Relaxed structures: CoNi3Cu2

Films of CoNi3Cu2 with (110) faces were cut to different thicknesses. Each has the bulk's composition, and bare surfaces. The in-plane lattice was held at the bulk's, and all atoms relaxed.

CoNi3Cu2 (P4mm), spin-polarized, relaxed in PBEsol:
{"group": "P4mm", "cell": {"a": 2.464, "c": 10.552}, "sites": [["Co", "1a", 0, 0, 0.3383], ["Cu", "1a", 0, 0, 0.6673], ["Cu", "1b", 0.5, 0.5, 0.1657], ["Ni", "1a", 0, 0, 0.9964], ["Ni", "1b", 0.5, 0.5, 0.496], ["Ni", "1b", 0.5, 0.5, 0.8364]]}

The (110) surface of CoNi3Cu2 (P4mm), 3.5 Å film, spin-polarized, relaxed in r2SCAN:
12
Lattice="10.6559 0 0 0 3.4974 0 0 0 14.7423" pbc="T T F"
Ni 5.36 0 6.532
Cu 8.861 0 6.487
Cu 3.592 1.749 6.488
Ni 1.794 0 6.604
Ni 0.006 1.749 6.607
Co 7.025 1.749 6.562
Ni 0.006 0 8.135
Ni 1.794 1.749 8.138
Co 7.025 0 8.181
Ni 5.36 1.749 8.21
Cu 3.592 0 8.254
Cu 8.861 1.749 8.256

The (110) surface of CoNi3Cu2 (P4mm), 3.5 Å film, spin-polarized, relaxed in PBEsol:
12
Lattice="10.5518 0 0 0 3.4846 0 0 0 14.7423" pbc="T T F"
Cu 8.828 0 6.501
Cu 3.504 1.742 6.49
Ni 1.742 0 6.57
Ni 5.267 0 6.553
Ni 0.051 1.742 6.572
Co 6.986 1.742 6.631
Co 6.986 0 8.111
Ni 0.051 0 8.17
Ni 1.742 1.742 8.172
Ni 5.267 1.742 8.189
Cu 8.828 1.742 8.241
Cu 3.504 0 8.252

The (110) surface of CoNi3Cu2 (P4mm), 5.2 Å film, spin-polarized, relaxed in r2SCAN:
18
Lattice="10.6559 0 0 0 3.4974 0 0 0 16.4846" pbc="T T F"
Ni 1.715 0 6.53
Cu 8.915 0 6.492
Ni 0.079 1.749 6.543
Cu 3.535 1.749 6.488
Co 7.053 1.749 6.536
Ni 5.345 0 6.568
Ni 0.048 0 8.242
Cu 3.519 0 8.242
Co 7.079 0 8.242
Ni 1.739 1.749 8.242
Ni 5.331 1.749 8.242
Cu 8.917 1.749 8.242
Ni 5.345 0 9.917
Ni 0.079 1.749 9.942
Co 7.053 1.749 9.949
Ni 1.715 0 9.955
Cu 8.915 0 9.993
Cu 3.535 1.749 9.996

The (110) surface of CoNi3Cu2 (P4mm), 5.2 Å film, spin-polarized, relaxed in PBEsol:
18
Lattice="10.5518 0 0 0 3.4846 0 0 0 16.4846" pbc="T T F"
Ni 5.317 0 6.536
Cu 8.805 0 6.497
Cu 3.517 1.742 6.476
Ni 1.73 0 6.566
Ni 0.05 1.742 6.566
Co 6.96 1.742 6.574
Ni 0.024 0 8.242
Cu 3.523 0 8.242
Co 6.987 0 8.242
Ni 1.753 1.742 8.242
Ni 5.293 1.742 8.242
Cu 8.801 1.742 8.242
Ni 1.73 0 9.918
Ni 5.317 0 9.949
Ni 0.05 1.742 9.918
Co 6.96 1.742 9.91
Cu 8.805 0 9.988
Cu 3.517 1.742 10.009

The (110) surface of CoNi3Cu2 (P4mm), 7.0 Å film, spin-polarized, relaxed in r2SCAN:
24
Lattice="10.6559 0 0 0 3.4974 0 0 0 18.2268" pbc="T T F"
Ni 5.351 0 6.55
Cu 8.901 0 6.506
Cu 3.55 1.749 6.48
Co 7.043 1.749 6.521
Ni 1.734 0 6.551
Ni 0.061 1.749 6.57
Ni 0.054 0 8.221
Cu 3.539 0 8.225
Co 7.043 0 8.232
Ni 1.755 1.749 8.213
Ni 5.348 1.749 8.233
Cu 8.901 1.749 8.239
Ni 1.755 0 10.014
Ni 5.348 0 9.994
Cu 8.901 0 9.988
Ni 0.054 1.749 10.006
Cu 3.539 1.749 10.002
Co 7.043 1.749 9.995
Ni 0.061 0 11.657
Cu 3.55 0 11.747
Co 7.043 0 11.706
Ni 1.734 1.749 11.676
Ni 5.351 1.749 11.677
Cu 8.901 1.749 11.72

The (110) surface of CoNi3Cu2 (P4mm), 7.0 Å film, spin-polarized, relaxed in PBEsol:
24
Lattice="10.5518 0 0 0 3.4846 0 0 0 18.2268" pbc="T T F"
Ni 5.304 0 6.543
Cu 8.812 0 6.499
Cu 3.514 1.742 6.482
Ni 1.726 0 6.569
Ni 0.045 1.742 6.581
Co 6.978 1.742 6.596
Ni 0.037 0 8.235
Cu 3.515 0 8.229
Co 6.981 0 8.193
Ni 1.741 1.742 8.229
Ni 5.306 1.742 8.243
Cu 8.799 1.742 8.244
Ni 1.741 0 9.998
Ni 5.306 0 9.984
Cu 8.799 0 9.983
Ni 0.037 1.742 9.992
Cu 3.515 1.742 9.998
Co 6.981 1.742 10.034
Ni 0.045 0 11.646
Co 6.978 0 11.631
Cu 3.514 0 11.744
Ni 1.726 1.742 11.658
Ni 5.304 1.742 11.684
Cu 8.812 1.742 11.728
